Relaxed structures: YNi

The crystal structure of YNi was changed from Pnma to CsCl type or CuPt type. The composition was held, and the atoms and the lattice relaxed within each structure's symmetry.

YNi (Pm-3m), relaxed in PBEsol (GPAW):
{"group": "Pm-3m", "cell": {"a": 3.332}, "sites": [["Ni", "1b", 0.5, 0.5, 0.5], ["Y", "1a", 0, 0, 0]]}

YNi (Pm-3m), relaxed in PBE (VASP):
{"group": "Pm-3m", "cell": {"a": 3.385}, "sites": [["Ni", "1b", 0.5, 0.5, 0.5], ["Y", "1a", 0, 0, 0]]}
